MgZn3STe3 (R3m)

This crystal was derived from MgCd3STe3 (R3m; itself made from CdTe by substitution) by replacing Cd by Zn.

r2SCAN: meta-GGA DFT (VASP), gave the structure
HSE06: hybrid DFT (VASP), at the r2SCAN geometry
PBEsol: plane-wave DFT (Quantum ESPRESSO), relaxed for itself

Computing times, on virtual CPUs of a shared Intel Xeon server
Method | k-points | One run
r2SCAN (VASP) | 6×6×6 | not given
PBEsol (Quantum ESPRESSO) | 6×6×6 | 2 min on 6 CPUs
rMGGAC (VASP) | 6×6×6 | not given
mBJ (VASP) | 6×6×6 | not given
TPSSh (VASP) | 4×4×4 | not given
HSE06 (VASP) | 4×4×4 | not given
One run is the wall time to compute the 8-atom cell from scratch, at fixed geometry with those k-points, plus any analysis of its bands, orbitals and charges, which differs between methods.

Spin-orbit coupling is left out of the properties listed below, though the crystal holds Te. The formation energy's elemental references include the S8 molecule.

data_MgZn3STe3
_symmetry_space_group_name_H-M 'R3m'
_symmetry_Int_Tables_number 160
_cell_length_a 4.253
_cell_length_b 4.253
_cell_length_c 41.986
_cell_angle_alpha 90
_cell_angle_beta 90
_cell_angle_gamma 120
loop_
_atom_site_label
_atom_site_fract_x
_atom_site_fract_y
_atom_site_fract_z
Mg1 0 0 0.0025
S1 0 0 0.8137
Zn1 0 0 0.7583
Zn2 0 0 0.4947
Zn3 0 0 0.2459
Te1 0 0 0.0689
Te2 0 0 0.5575
Te3 0 0 0.3086

Mg has 4 Te at 2.71 to 2.79 Å.

At 0 K, PBEsol in the program VASP finds no imaginary vibration at the zone centre.

Property | r2SCAN | HSE06 | PBEsol
Band gap (eV) | 1.10 | 1.59 | 0.57
Formation energy (eV/atom) | −0.711 | n/a | −0.527
Volume per atom (Å³) | 27.40 | n/a | 26.86
Harmonic-mean electron mass (m_e) | 0.198 | n/a | 0.142
Harmonic-mean hole mass (m_e) | 0.30 | n/a | 0.25

In r2SCAN the gap is direct; the valence edge is mainly Te p.